Relaxed structures: MgLu2TiO6

Films of MgLu2TiO6 with (11-20) faces were cut to different thicknesses. Each has the bulk's composition, and bare surfaces. Indices refer to the conventional cell of the ordered crystal (R-3). The in-plane lattice was held at the bulk's, and all atoms relaxed.

MgLu2TiO6 (R-3), relaxed in HSE06:
{"group": "R-3", "cell": {"a": 5.439, "c": 13.399}, "sites": [["Lu", "6c", 0, 0, 0.2761], ["Mg", "3a", 0, 0, 0], ["O", "18f", 0.0264, 0.4074, 0.2542], ["Ti", "3b", 0, 0, 0.5]]}

MgLu2TiO6 (R-3), relaxed in PBEsol:
{"group": "R-3", "cell": {"a": 5.429, "c": 13.363}, "sites": [["Lu", "6c", 0, 0, 0.277], ["Mg", "3a", 0, 0, 0], ["O", "18f", 0.0262, 0.4055, 0.2547], ["Ti", "3b", 0, 0, 0.5]]}

MgLu2TiO6 (R-3), relaxed in r2SCAN:
{"group": "R-3", "cell": {"a": 5.437, "c": 13.373}, "sites": [["Lu", "6c", 0, 0, 0.2756], ["Mg", "3a", 0, 0, 0], ["O", "18f", 0.025, 0.4058, 0.2544], ["Ti", "3b", 0, 0, 0.5]]}

MgLu2TiO6 (R-3), relaxed in r2SCAN+rVV10:
{"group": "R-3", "cell": {"a": 5.423, "c": 13.263}, "sites": [["Lu", "6c", 0, 0, 0.2735], ["Mg", "3a", 0, 0, 0], ["O", "18f", 0.0234, 0.6175, 0.2542], ["Ti", "3b", 0, 0, 0.5]]}

The (11-20) surface of MgLu2TiO6 (R-3), 5.4 Å film, relaxed in HSE06:
20
Lattice="7.7065 -0.0023 0 -0.0274 5.4595 0 0 0 18.0583" pbc="T T F"
O 0.438 4.363 6.679
O 3.834 0.67 7.033
O 5.794 3.059 7.032
Lu 5.685 5.199 7.423
Lu 1.824 0.268 7.731
Ti 7.565 2.977 7.671
Mg 4.02 2.448 7.888
O 7.329 1.072 8.16
O 1.897 2.513 8.155
O 4.342 4.232 8.911
O 7.176 3.953 9.147
O 1.942 0.216 9.903
O 4.217 1.655 9.898
Mg 7.526 0.278 10.171
Lu 2.016 2.46 10.327
Ti 3.953 5.209 10.387
Lu 5.834 2.987 10.636
O 0.006 2.059 11.026
O 5.725 5.126 11.026
O 3.374 3.825 11.379

The (11-20) surface of MgLu2TiO6 (R-3), 5.4 Å film, relaxed in PBEsol:
20
Lattice="7.6905 0.0005 0 -0.0254 5.4468 0 0 0 18.0583" pbc="T T F"
O 0.451 4.37 6.684
O 5.78 3.056 7.008
O 3.824 0.639 7.056
Lu 5.683 5.178 7.446
Lu 1.816 0.267 7.749
Ti 7.549 2.972 7.664
Mg 4.015 2.437 7.879
O 7.316 1.067 8.162
O 1.899 2.507 8.152
O 4.367 4.203 8.925
O 7.131 3.968 9.133
O 1.934 0.217 9.906
O 4.207 1.657 9.896
Mg 7.509 0.287 10.179
Lu 2.017 2.456 10.31
Ti 3.949 5.199 10.394
Lu 5.814 2.993 10.613
O 0.009 2.084 11.003
O 5.718 5.115 11.051
O 3.356 3.8 11.374

The (11-20) surface of MgLu2TiO6 (R-3), 5.4 Å film, relaxed in r2SCAN:
20
Lattice="7.7002 0.0033 0 -0.0235 5.4523 0 0 0 18.0583" pbc="T T F"
O 0.439 4.384 6.678
O 3.829 0.661 7.035
O 5.784 3.061 7.016
Lu 5.688 5.198 7.432
Lu 1.826 0.264 7.74
Ti 7.56 2.977 7.662
Mg 4.016 2.45 7.877
O 1.904 2.515 8.148
O 7.32 1.075 8.182
O 4.354 4.226 8.913
O 7.161 3.958 9.145
O 1.935 0.213 9.91
O 4.218 1.656 9.877
Mg 7.523 0.281 10.181
Lu 2.013 2.464 10.318
Ti 3.956 5.206 10.396
Lu 5.827 2.985 10.626
O 0.009 2.067 11.023
O 5.731 5.122 11.043
O 3.376 3.796 11.38

The (11-20) surface of MgLu2TiO6 (R-3), 5.4 Å film, relaxed in r2SCAN+rVV10:
20
Lattice="7.6653 0.0225 0 -0.0097 5.418 0 0 0 18.0583" pbc="T T F"
O 0.418 4.383 6.683
O 3.81 0.661 7.015
O 5.765 3.044 7.018
Lu 5.688 5.188 7.433
Lu 1.827 0.247 7.748
Ti 7.536 2.972 7.666
Mg 3.997 2.448 7.862
O 1.9 2.515 8.134
O 7.296 1.088 8.218
O 4.339 4.218 8.905
O 7.144 3.943 9.153
O 4.197 1.655 9.84
O 1.928 0.206 9.924
Mg 7.496 0.295 10.196
Lu 2.001 2.473 10.31
Ti 3.948 5.189 10.393
Lu 5.795 2.973 10.625
O 0.018 2.059 11.043
O 5.718 5.117 11.04
O 3.4 3.755 11.376

The (11-20) surface of MgLu2TiO6 (R-3), 8.1 Å film, relaxed in HSE06:
30
Lattice="7.7065 -0.0023 0 -0.0274 5.4595 0 0 0 20.7728" pbc="T T F"
O 3.841 0.651 6.832
O 0.346 4.39 6.761
O 5.826 3.078 7.12
Lu 5.669 5.266 7.434
Lu 1.826 0.292 7.585
Mg 4.003 2.478 7.682
Ti 7.582 2.947 7.768
O 1.922 2.497 8.009
O 7.353 1.063 8.234
O 4.441 4.337 8.948
O 7.386 3.702 9.425
O 4.249 1.668 9.495
O 1.979 0.129 9.71
Lu 2.102 2.424 10.237
Mg 0 0 10.386
Ti 3.853 -0.001 10.386
Lu 5.577 3.033 10.536
O 5.7 5.328 11.063
O 0.293 1.755 11.347
O 3.43 3.789 11.278
O 3.238 1.121 11.825
O 0.326 4.394 12.539
O 5.757 2.96 12.763
Ti 0.097 2.511 13.004
Mg 3.676 2.979 13.091
Lu 5.853 5.166 13.188
Lu 2.01 0.191 13.339
O 1.853 2.379 13.652
O 3.838 4.806 13.941
O 7.333 1.068 14.012

The (11-20) surface of MgLu2TiO6 (R-3), 8.1 Å film, relaxed in PBEsol:
30
Lattice="7.6905 0.0005 0 -0.0254 5.4468 0 0 0 20.7728" pbc="T T F"
O 0.339 4.41 6.79
O 3.843 0.624 6.858
O 5.822 3.067 7.105
Lu 5.682 5.243 7.459
Lu 1.83 0.292 7.602
Mg 4.002 2.475 7.676
Ti 7.569 2.934 7.782
O 1.92 2.484 8.007
O 7.331 1.053 8.29
O 4.459 4.314 8.954
O 7.358 3.69 9.44
O 4.235 1.678 9.501
O 1.977 0.117 9.705
Lu 2.102 2.423 10.231
Mg 0 0 10.386
Ti 3.845 0 10.386
Lu 5.564 3.024 10.541
O 5.688 5.33 11.068
O 0.307 1.757 11.333
O 3.43 3.769 11.272
O 3.206 1.133 11.819
O 0.334 4.394 12.483
O 5.745 2.963 12.766
Ti 0.096 2.513 12.991
Mg 3.663 2.973 13.097
Lu 5.835 5.155 13.17
Lu 1.983 0.204 13.314
O 1.843 2.38 13.668
O 3.822 4.823 13.915
O 7.326 1.038 13.982

The (11-20) surface of MgLu2TiO6 (R-3), 8.1 Å film, relaxed in r2SCAN:
30
Lattice="7.7002 0.0033 0 -0.0235 5.4523 0 0 0 20.7728" pbc="T T F"
O 3.845 0.639 6.845
O 0.33 4.419 6.777
O 5.826 3.066 7.106
Lu 5.685 5.259 7.448
Lu 1.832 0.289 7.594
Mg 4.004 2.482 7.676
Ti 7.578 2.941 7.773
O 1.923 2.496 8.001
O 7.337 1.061 8.3
O 4.456 4.321 8.947
O 7.378 3.699 9.434
O 4.243 1.678 9.492
O 1.976 0.119 9.707
Lu 2.097 2.437 10.235
Mg 0 0 10.386
Ti 3.85 0.002 10.386
Lu 5.58 3.019 10.538
O 5.7 5.336 11.066
O 0.299 1.757 11.339
O 3.434 3.778 11.281
O 3.221 1.135 11.826
O 0.34 4.395 12.473
O 5.753 2.96 12.772
Ti 0.098 2.515 13
Mg 3.673 2.974 13.096
Lu 5.844 5.167 13.178
Lu 1.992 0.197 13.325
O 1.851 2.39 13.667
O 3.832 4.816 13.927
O 7.346 1.037 13.996

The (11-20) surface of MgLu2TiO6 (R-3), 8.1 Å film, relaxed in r2SCAN+rVV10:
30
Lattice="7.6653 0.0225 0 -0.0097 5.418 0 0 0 20.7728" pbc="T T F"
O 3.828 0.636 6.845
O 0.309 4.418 6.791
O 5.809 3.039 7.106
Lu 5.685 5.242 7.464
Lu 1.833 0.275 7.61
Mg 3.985 2.481 7.669
Ti 7.554 2.931 7.779
O 1.915 2.49 7.991
O 7.302 1.072 8.362
O 4.443 4.293 8.946
O 7.359 3.691 9.436
O 4.216 1.678 9.482
O 1.966 0.11 9.718
Lu 2.083 2.453 10.237
Mg 0 0 10.386
Ti 3.833 0.011 10.386
Lu 5.572 2.987 10.535
O 5.689 5.33 11.054
O 0.297 1.75 11.337
O 3.44 3.763 11.291
O 3.213 1.148 11.827
O 0.353 4.369 12.411
O 5.74 2.95 12.782
Ti 0.102 2.509 12.994
Mg 3.67 2.96 13.103
Lu 5.823 5.166 13.163
Lu 1.97 0.198 13.309
O 1.847 2.402 13.667
O 3.828 4.805 13.928
O 7.347 1.022 13.982

The (11-20) surface of MgLu2TiO6 (R-3), 10.9 Å film, relaxed in HSE06:
40
Lattice="7.7065 -0.0023 0 -0.0274 5.4595 0 0 0 23.4872" pbc="T T F"
O 3.858 0.646 6.821
O 0.343 4.388 6.781
O 5.833 3.048 7.194
Lu 5.67 5.251 7.459
Lu 1.866 0.254 7.619
Mg 3.98 2.464 7.68
Ti 7.622 2.913 7.769
O 1.914 2.464 7.979
O 7.351 1.026 8.303
O 4.363 4.334 8.926
O 7.488 3.632 9.436
O 4.166 1.673 9.518
O 2.004 0.131 9.744
Lu 2.069 2.498 10.255
Mg 0.038 0.009 10.362
Ti 3.834 0.002 10.445
Lu 5.56 3.056 10.395
O 5.718 5.32 10.952
O 3.453 3.783 11.341
O 0.505 1.671 11.512
O 3.334 1.058 11.975
O 0.359 4.405 12.146
O 5.8 2.865 12.535
Ti 0.005 2.726 13.042
Mg 3.801 2.719 13.125
Lu 5.959 5.13 13.092
Lu 1.77 0.231 13.232
O 1.836 2.598 13.743
O 7.38 1.054 13.97
O 4.03 4.554 14.051
O 7.155 3.852 14.562
O 4.195 1.7 15.184
O 1.926 0.265 15.508
Ti 3.897 5.272 15.718
Mg 7.566 0.262 15.807
Lu 1.974 2.474 15.868
Lu 5.848 2.935 16.028
O 5.686 5.138 16.293
O 7.688 2.08 16.666
O 3.469 3.8 16.706

The (11-20) surface of MgLu2TiO6 (R-3), 10.9 Å film, relaxed in PBEsol:
40
Lattice="7.6905 0.0005 0 -0.0254 5.4468 0 0 0 23.4872" pbc="T T F"
O 3.873 0.63 6.839
O 0.349 4.415 6.832
O 5.839 3.045 7.186
Lu 5.68 5.235 7.495
Lu 1.896 0.252 7.642
Mg 3.987 2.467 7.679
Ti 7.616 2.905 7.795
O 1.917 2.441 7.979
O 7.318 1.024 8.38
O 4.366 4.307 8.925
O 4.158 1.669 9.523
O 7.48 3.617 9.471
O 2.002 0.122 9.746
Mg 0.03 0.026 10.344
Lu 2.081 2.48 10.25
Lu 5.55 3.044 10.395
Ti 3.8 5.44 10.465
O 5.71 5.306 10.96
O 3.449 3.751 11.339
O 0.524 1.67 11.51
O 3.308 1.054 11.978
O 0.358 4.419 12.149
O 5.788 2.865 12.527
Ti 0.007 2.73 13.022
Mg 3.803 2.698 13.143
Lu 5.948 5.127 13.092
Lu 1.751 0.243 13.237
O 1.83 2.601 13.741
O 7.365 1.055 13.964
O 4.018 4.554 14.016
O 7.131 3.864 14.562
O 4.205 1.701 15.107
O 1.916 0.282 15.508
Ti 3.882 5.266 15.692
Mg 7.536 0.257 15.808
Lu 1.937 2.472 15.845
Lu 5.817 2.936 15.992
O 5.659 5.126 16.301
O 7.65 2.094 16.649
O 3.458 3.755 16.655

The (11-20) surface of MgLu2TiO6 (R-3), 10.9 Å film, relaxed in r2SCAN:
40
Lattice="7.7002 0.0033 0 -0.0235 5.4523 0 0 0 23.4872" pbc="T T F"
O 3.87 0.644 6.829
O 0.335 4.426 6.809
O 5.837 3.044 7.179
Lu 5.684 5.251 7.479
Lu 1.889 0.253 7.63
Mg 3.985 2.474 7.677
Ti 7.62 2.914 7.777
O 1.916 2.458 7.969
O 7.324 1.034 8.38
O 4.369 4.315 8.919
O 4.158 1.676 9.515
O 7.488 3.634 9.452
O 2 0.12 9.743
Mg 0.029 0.026 10.344
Lu 2.066 2.508 10.251
Lu 5.562 3.041 10.395
Ti 3.806 5.452 10.455
O 5.72 5.318 10.956
O 3.449 3.765 11.347
O 0.512 1.674 11.502
O 3.326 1.054 11.986
O 0.366 4.415 12.141
O 5.795 2.865 12.531
Ti 0.009 2.728 13.032
Mg 3.809 2.702 13.143
Lu 5.953 5.142 13.092
Lu 1.772 0.22 13.236
O 1.839 2.608 13.744
O 7.381 1.055 13.972
O 4.028 4.549 14.035
O 7.146 3.868 14.568
O 4.215 1.697 15.107
O 1.922 0.27 15.519
Ti 3.895 5.269 15.71
Mg 7.553 0.257 15.811
Lu 1.949 2.475 15.857
Lu 5.831 2.933 16.008
O 5.678 5.139 16.309
O 7.668 2.087 16.658
O 3.48 3.754 16.678

The (11-20) surface of MgLu2TiO6 (R-3), 10.9 Å film, relaxed in r2SCAN+rVV10:
40
Lattice="7.6653 0.0225 0 -0.0097 5.418 0 0 0 23.4872" pbc="T T F"
O 3.855 0.649 6.831
O 0.317 4.431 6.825
O 5.818 3.028 7.176
Lu 5.682 5.24 7.497
Lu 1.893 0.245 7.646
Mg 3.969 2.48 7.678
Ti 7.592 2.914 7.781
O 1.908 2.455 7.962
O 7.283 1.058 8.434
O 4.355 4.289 8.922
O 4.127 1.677 9.513
O 7.467 3.636 9.455
O 1.985 0.104 9.754
Mg 0.023 0.035 10.344
Lu 2.042 2.534 10.252
Lu 5.555 3.013 10.399
Ti 3.8 5.428 10.459
O 5.709 5.304 10.952
O 3.441 3.748 11.36
O 0.504 1.671 11.493
O 3.324 1.05 11.995
O 0.377 4.39 12.127
O 5.775 2.857 12.535
Ti 0.018 2.71 13.028
Mg 3.805 2.685 13.143
Lu 5.928 5.148 13.088
Lu 1.785 0.186 13.235
O 1.843 2.616 13.733
O 7.366 1.066 13.974
O 4.016 4.525 14.032
O 7.128 3.872 14.565
O 4.21 1.685 15.053
O 1.919 0.265 15.526
Ti 3.891 5.247 15.706
Mg 7.524 0.263 15.81
Lu 1.934 2.475 15.841
Lu 5.801 2.921 15.99
O 5.665 5.133 16.311
O 7.638 2.094 16.656
O 3.501 3.707 16.662
